Relaxed structures: BAs

In BAs, every As atom was replaced by N, P or Sb. Each began in the structure of BAs, and the atoms and the lattice relaxed within its symmetry.

BAs (F-43m), relaxed in LDA (Quantum ESPRESSO):
{"group": "F-43m", "cell": {"a": 4.748}, "sites": [["As", "4a", 0, 0, 0], ["B", "4c", 0.25, 0.25, 0.25]]}

BN (F-43m), relaxed in LDA (Quantum ESPRESSO):
{"group": "F-43m", "cell": {"a": 3.585}, "sites": [["B", "4c", 0.25, 0.25, 0.25], ["N", "4a", 0, 0, 0]]}

BSb (F-43m), relaxed in LDA (Quantum ESPRESSO):
{"group": "F-43m", "cell": {"a": 5.189}, "sites": [["B", "4c", 0.25, 0.25, 0.25], ["Sb", "4a", 0, 0, 0]]}

BP (F-43m), held on the lattice of BAs, relaxed in LDA (Quantum ESPRESSO):
{"group": "F-43m", "cell": {"a": 4.748}, "sites": [["B", "4c", 0.25, 0.25, 0.25], ["P", "4a", 0, 0, 0]]}
